Computed properties of SnSiO4 (Imm2)

This crystal was built from GeSiO4 (Imm2; itself made from SiO2 by substitution) by replacing Ge by Sn.

How was it computed?
PBE: plane-wave DFT (VASP), gave the structure
MACE-MPA-0+D3(BJ): machine-learned potential, relaxed for itself

Computing times, on virtual CPUs of a shared server
Method | k-points | One run
PBE (VASP) | 6×6×6 | 3.2 min on 6 CPUs
MACE-MPA-0+D3(BJ) | n/a | under 1 s on 1 CPU
One run is the wall time to compute the 12-atom cell from scratch, at fixed geometry with those k-points, plus any analysis of its bands, orbitals and charges, which differs between methods.

A machine-learned potential finds that this structure, once disturbed, distorts and gains at least 30 meV per atom.

Where are the atoms?
The crystal is orthorhombic (Imm2). Its primitive cell in fractional coordinates:
a, b, c = 7.303, 7.303, 7.303 Å; α, β, γ = 133.57°, 102.06°, 95.85°
O 0.9423 0.9713 0.4314
O 0.5399 0.5108 0.5686
O 0.5399 0.9713 0.029
O 0.9423 0.5108 0.971
O 0.7062 0.9729 0.7333
O 0.8809 0.8809 0
O 0.2189 0.2189 0
O 0.2395 0.9729 0.2667
Si 0.6607 0.8314 0.8293
Si 0.0021 0.8314 0.1707
Sn 0.9592 0.1636 0.7956
Sn 0.368 0.1636 0.2044

Si has 4 O at 1.62 to 1.64 Å; Sn has 4 O at 1.93 to 1.95 Å.

What does the calculation predict?
Band gap (eV): PBE gives 2.64
Formation energy (eV/atom): PBE gives −2.017, MACE-MPA-0+D3(BJ) gives −2.177
Volume per atom (Å³): PBE gives 21.57, MACE-MPA-0+D3(BJ) gives 20.51
Harmonic-mean electron mass (m_e): PBE gives 0.738

In PBE the gap is direct; the valence edge is mainly O p; the conduction edge is mainly Sn s, O p and O s. The force field rigid-ion Morse disagrees on the volume per atom, giving 23.30 Å³.

What is known of its stability?
At 0 K, MACE-MPA-0+D3(BJ) finds it unstable, with imaginary vibration at the zone centre (down to 109i cm⁻¹).